Relaxed structures: Y4AlS3

In Y4AlS3, one Al atom in 4 was replaced by Ga, Cd or In. All runs used one cell of 32 atoms, in which the atoms and the lattice relaxed.

Y4AlS3 (Cmmm), relaxed in HSE03:
{"group": "Cmmm", "cell": {"a": 8.156, "b": 11.372, "c": 3.883}, "sites": [["Al", "2c", 0, 0.5, 0.5], ["S", "2d", 0, 0, 0.5], ["S", "4e", 0.25, 0.25, 0], ["Y", "4g", 0.2409, 0, 0], ["Y", "4j", 0, 0.2492, 0.5]]}

Ga substituting for Al in Y4AlS3 (Cmmm), 1 in 4, relaxed in r2SCAN:
{"group": "Immm", "cell": {"a": 8.148, "b": 11.38, "c": 15.623}, "sites": [["Al", "2d", 0, 0.5, 0], ["Al", "4j", 0, 0.5, 0.248], ["Ga", "2b", 0, 0.5, 0.5], ["S", "2a", 0, 0, 0], ["S", "2c", 0, 0, 0.5], ["S", "4i", 0, 0, 0.2489], ["S", "16o", 0.2493, 0.2505, 0.3752], ["Y", "4g", 0, 0.2495, 0], ["Y", "4h", 0, 0.2537, 0.5], ["Y", "8l", 0, 0.2496, 0.2498], ["Y", "8m", 0.241, 0, 0.3752], ["Y", "8m", 0.246, 0, 0.1242]]}

Ga substituting for Al in Y4AlS3 (Cmmm), 1 in 4, relaxed in PBEsol:
{"group": "Immm", "cell": {"a": 8.044, "b": 11.196, "c": 15.391}, "sites": [["Al", "2d", 0, 0.5, 0], ["Al", "4j", 0, 0.5, 0.2481], ["Ga", "2b", 0, 0.5, 0.5], ["S", "2a", 0, 0, 0], ["S", "2c", 0, 0, 0.5], ["S", "4i", 0, 0, 0.2488], ["S", "16o", 0.2494, 0.2503, 0.3751], ["Y", "4g", 0, 0.2463, 0], ["Y", "4h", 0, 0.2503, 0.5], ["Y", "8l", 0, 0.2463, 0.2498], ["Y", "8m", 0.2368, 0, 0.3751], ["Y", "8m", 0.2419, 0, 0.1241]]}

Ga substituting for Al in Y4AlS3 (Cmmm), 1 in 4, relaxed in HSE03:
{"group": "Immm", "cell": {"a": 8.136, "b": 11.355, "c": 15.545}, "sites": [["Al", "2d", 0, 0.5, 0], ["Al", "4j", 0, 0.5, 0.2479], ["Ga", "2b", 0, 0.5, 0.5], ["S", "2a", 0, 0, 0], ["S", "2c", 0, 0, 0.5], ["S", "4i", 0, 0, 0.249], ["S", "16o", 0.2494, 0.2505, 0.3752], ["Y", "4g", 0, 0.2488, 0], ["Y", "4h", 0, 0.2527, 0.5], ["Y", "8l", 0, 0.2489, 0.2498], ["Y", "8m", 0.2398, 0, 0.3752], ["Y", "8m", 0.2446, 0, 0.1244]]}

Ga substituting for Al in Y4AlS3 (Cmmm), 1 in 4, relaxed in HSE06:
{"group": "Immm", "cell": {"a": 8.133, "b": 11.356, "c": 15.537}, "sites": [["Al", "2b", 0, 0.5, 0.5], ["Al", "4j", 0, 0.5, 0.2522], ["Ga", "2d", 0, 0.5, 0], ["S", "2a", 0, 0, 0], ["S", "2c", 0, 0, 0.5], ["S", "4i", 0, 0, 0.251], ["S", "16o", 0.2494, 0.2505, 0.1248], ["Y", "4g", 0, 0.2531, 0], ["Y", "4h", 0, 0.249, 0.5], ["Y", "8l", 0, 0.2492, 0.2502], ["Y", "8m", 0.2402, 0, 0.1248], ["Y", "8m", 0.245, 0, 0.3756]]}

Cd substituting for Al in Y4AlS3 (Cmmm), 1 in 4, relaxed in r2SCAN:
{"group": "Immm", "cell": {"a": 8.173, "b": 11.397, "c": 15.645}, "sites": [["Al", "2b", 0, 0.5, 0.5], ["Al", "4j", 0, 0.5, 0.249], ["Cd", "2d", 0, 0.5, 0], ["S", "2a", 0, 0, 0], ["S", "2c", 0, 0, 0.5], ["S", "4i", 0, 0, 0.2491], ["S", "16o", 0.2496, 0.2499, 0.375], ["Y", "4g", 0, 0.2445, 0], ["Y", "4h", 0, 0.2496, 0.5], ["Y", "8l", 0, 0.2505, 0.2496], ["Y", "8m", 0.2378, 0, 0.373], ["Y", "8m", 0.2427, 0, 0.1249]]}

Cd substituting for Al in Y4AlS3 (Cmmm), 1 in 4, relaxed in PBEsol:
{"group": "Immm", "cell": {"a": 8.059, "b": 11.216, "c": 15.432}, "sites": [["Al", "2d", 0, 0.5, 0], ["Al", "4j", 0, 0.5, 0.2499], ["Cd", "2b", 0, 0.5, 0.5], ["S", "2a", 0, 0, 0], ["S", "2c", 0, 0, 0.5], ["S", "4i", 0, 0, 0.2512], ["S", "16o", 0.2499, 0.2496, 0.1249], ["Y", "4g", 0, 0.2459, 0], ["Y", "4h", 0, 0.2412, 0.5], ["Y", "8l", 0, 0.2472, 0.2503], ["Y", "8m", 0.2339, 0, 0.1276], ["Y", "8m", 0.2385, 0, 0.3754]]}

Cd substituting for Al in Y4AlS3 (Cmmm), 1 in 4, relaxed in HSE03:
{"group": "Immm", "cell": {"a": 8.155, "b": 11.369, "c": 15.585}, "sites": [["Al", "2d", 0, 0.5, 0], ["Al", "4j", 0, 0.5, 0.2511], ["Cd", "2b", 0, 0.5, 0.5], ["S", "2a", 0, 0, 0], ["S", "2c", 0, 0, 0.5], ["S", "4i", 0, 0, 0.2512], ["S", "16o", 0.2496, 0.2499, 0.125], ["Y", "4g", 0, 0.2487, 0], ["Y", "4h", 0, 0.2435, 0.5], ["Y", "8l", 0, 0.2498, 0.2503], ["Y", "8m", 0.2361, 0, 0.1273], ["Y", "8m", 0.2418, 0, 0.3752]]}

Cd substituting for Al in Y4AlS3 (Cmmm), 1 in 4, relaxed in HSE06:
{"group": "Immm", "cell": {"a": 8.153, "b": 11.368, "c": 15.579}, "sites": [["Al", "2d", 0, 0.5, 0], ["Al", "4j", 0, 0.5, 0.2512], ["Cd", "2b", 0, 0.5, 0.5], ["S", "2a", 0, 0, 0], ["S", "2c", 0, 0, 0.5], ["S", "4i", 0, 0, 0.2512], ["S", "16o", 0.2495, 0.25, 0.125], ["Y", "4g", 0, 0.2491, 0], ["Y", "4h", 0, 0.2439, 0.5], ["Y", "8l", 0, 0.25, 0.2503], ["Y", "8m", 0.2366, 0, 0.1271], ["Y", "8m", 0.2422, 0, 0.3751]]}

In substituting for Al in Y4AlS3 (Cmmm), 1 in 4, relaxed in r2SCAN:
{"group": "Immm", "cell": {"a": 8.185, "b": 11.427, "c": 15.649}, "sites": [["Al", "2b", 0, 0.5, 0.5], ["Al", "4j", 0, 0.5, 0.25], ["In", "2d", 0, 0.5, 0], ["S", "2a", 0, 0, 0], ["S", "2c", 0, 0, 0.5], ["S", "4i", 0, 0, 0.2484], ["S", "16o", 0.2497, 0.2498, 0.375], ["Y", "4g", 0, 0.2443, 0], ["Y", "4h", 0, 0.2501, 0.5], ["Y", "8l", 0, 0.2502, 0.2497], ["Y", "8m", 0.2375, 0, 0.3726], ["Y", "8m", 0.2426, 0, 0.1247]]}

In substituting for Al in Y4AlS3 (Cmmm), 1 in 4, relaxed in PBEsol:
{"group": "Immm", "cell": {"a": 8.082, "b": 11.239, "c": 15.422}, "sites": [["Al", "2d", 0, 0.5, 0], ["Al", "4j", 0, 0.5, 0.2497], ["In", "2b", 0, 0.5, 0.5], ["S", "2a", 0, 0, 0], ["S", "2c", 0, 0, 0.5], ["S", "4i", 0, 0, 0.2518], ["S", "16o", 0.2497, 0.2499, 0.125], ["Y", "4g", 0, 0.2466, 0], ["Y", "4h", 0, 0.2418, 0.5], ["Y", "8l", 0, 0.2469, 0.2502], ["Y", "8m", 0.2337, 0, 0.1273], ["Y", "8m", 0.2384, 0, 0.3754]]}

In substituting for Al in Y4AlS3 (Cmmm), 1 in 4, relaxed in HSE03:
{"group": "Immm", "cell": {"a": 8.171, "b": 11.401, "c": 15.576}, "sites": [["Al", "2b", 0, 0.5, 0.5], ["Al", "4j", 0, 0.5, 0.25], ["In", "2d", 0, 0.5, 0], ["S", "2a", 0, 0, 0], ["S", "2c", 0, 0, 0.5], ["S", "4i", 0, 0, 0.2483], ["S", "16o", 0.2496, 0.2498, 0.375], ["Y", "4g", 0, 0.2436, 0], ["Y", "4h", 0, 0.2494, 0.5], ["Y", "8l", 0, 0.2495, 0.2497], ["Y", "8m", 0.2361, 0, 0.3726], ["Y", "8m", 0.2415, 0, 0.1247]]}

In substituting for Al in Y4AlS3 (Cmmm), 1 in 4, relaxed in HSE06:
{"group": "Immm", "cell": {"a": 8.168, "b": 11.402, "c": 15.568}, "sites": [["Al", "2d", 0, 0.5, 0], ["Al", "4j", 0, 0.5, 0.25], ["In", "2b", 0, 0.5, 0.5], ["S", "2a", 0, 0, 0], ["S", "2c", 0, 0, 0.5], ["S", "4i", 0, 0, 0.2517], ["S", "16o", 0.2496, 0.2498, 0.125], ["Y", "4g", 0, 0.2497, 0], ["Y", "4h", 0, 0.2439, 0.5], ["Y", "8l", 0, 0.2498, 0.2503], ["Y", "8m", 0.2365, 0, 0.1274], ["Y", "8m", 0.2418, 0, 0.3753]]}
